Computed properties of In7PAs3Sb3 (Imm2)

The starting structure is that of InAs (F-43m), with 3/7 of the As replaced by Sb and 1/7 of the As replaced by P in one ordered arrangement.

Method
PBE: plane-wave DFT (VASP), gave the structure
PET-OMAD-S: machine-learned potential, relaxed for itself

Computing times, on virtual CPUs of a shared server
Method | k-points | One run
PBE (VASP) | 6×6×6 | 4.5 min on 16 CPUs
PET-OMAD-S | n/a | under 1 s on 1 CPU
One run is the wall time to compute the 14-atom cell from scratch, at fixed geometry with those k-points, plus any analysis of its bands, orbitals and charges, which differs between methods.

The formation energy's elemental references include orthorhombic P.

Structure
data_In7PAs3Sb3
_symmetry_space_group_name_H-M 'Imm2'
_symmetry_Int_Tables_number 44
_cell_length_a 4.496
_cell_length_b 4.496
_cell_length_c 44.317
_cell_angle_alpha 90
_cell_angle_beta 90
_cell_angle_gamma 90
loop_
_atom_site_label
_atom_site_fract_x
_atom_site_fract_y
_atom_site_fract_z
P1 0 0 0.2835
As1 0 0 0.4267
As2 0 0 0.7183
As3 0 0 0.5726
In1 0 0.5 0.4608
In2 0.5 0 0.3926
In3 0 0.5 0.315
In4 0.5 0 0.2521
In5 0 0.5 0.1843
In6 0.5 0 0.1067
In7 0 0.5 0.0385
Sb1 0 0 0.9996
Sb2 0 0 0.8538
Sb3 0 0 0.1455

Properties
Formation energy (eV/atom): PBE gives −0.160, PET-OMAD-S gives −0.123
Volume per atom (Å³): PBE gives 31.99, PET-OMAD-S gives 30.41
Bulk modulus (GPa): PET-OMAD-S gives 48

It has no band gap in PBE.

Stability
At 0 K, PET-OMAD-S finds no imaginary vibration in a supercell of 56 atoms.